Tetragonal Al4P2BiAs from first principles

This crystal was derived from Al2PBi (I-42d) by replacing 50% of the Bi by As in an ordered pattern.

Structure relaxed by HSE06 in the program VASP. Relaxed separately: r2SCAN (VASP) and the machine-learned potential PET-MAD-S 1.6.

Computing times, on virtual CPUs of a shared Intel Xeon server
Method | k-points | One run
HSE06 (VASP) | 3×3×3 | 8.8 min on 1 CPU
r2SCAN (VASP) | 6×6×6 | 2.9 min on 1 CPU
rSCAN (VASP) | 6×6×6 | 4.1 min on 2 CPUs
MS-PBEl (VASP) | 6×6×6 | 4.4 min on 1 CPU
B3PW91 (VASP) | 3×3×3 | 2.8 min on 8 CPUs
PET-MAD-S 1.6 | n/a | under 1 s on 1 CPU
One run is the wall time to compute the 8-atom cell from scratch, at fixed geometry with those k-points, plus any analysis of its bands, orbitals and charges, which differs between methods. Semilocal runs correct the energies, forces and stresses of HSE06 (VASP) and B3PW91 (VASP) for a coarse k-mesh, and a single run's time leaves them out.

Spin-orbit coupling is left out of the properties listed below, though the crystal holds Bi. The formation energy's elemental references include orthorhombic P. The HSE06 k-mesh is coarse, which can put its gap about 0.05 eV off.

Property | Method and value
Band gap (eV) | HSE06 gives 1.53, r2SCAN gives 1.23
Formation energy (eV/atom) | HSE06 gives −0.479, r2SCAN gives −0.478, PET-MAD-S 1.6 gives −0.458
Volume per atom (Å³) | HSE06 gives 23.44, r2SCAN gives 23.48, PET-MAD-S 1.6 gives 23.62
Bulk modulus (GPa) | HSE06 gives 73, r2SCAN gives 73, PET-MAD-S 1.6 gives 65
Harmonic-mean electron mass (m_e) | r2SCAN gives 0.262

In HSE06 the gap is indirect; the valence edge is mainly P p and Bi p. PBEsol+D3(BJ) in the program GPAW disagrees on the formation energy, giving −0.262 eV/atom. The hybrid B3PW91 in the program VASP disagrees on the band gap, giving 1.99 eV.

At 0 K, PBEsol in the program VASP finds no imaginary vibration at the zone centre. Its HSE06 energy of mixing from Al2PBi and Al2PAs in the I-42d structure is +24 meV/atom.

The crystal is tetragonal (I-4). Its primitive cell in POSCAR format:
Al4P2BiAs
1.0
-2.8677 2.8677 5.7001
2.8677 -2.8677 5.7001
2.8677 2.8677 -5.7001
Al P As Bi
4 2 1 1
Direct
0.5907 0.6031 0.4558
0.3969 0.8528 0.9876
0.1472 0.1348 0.5442
0.8652 0.4093 0.0124
0.25 0.75 0.5
0.5 0.5 0
0.75 0.25 0.5
0 0 0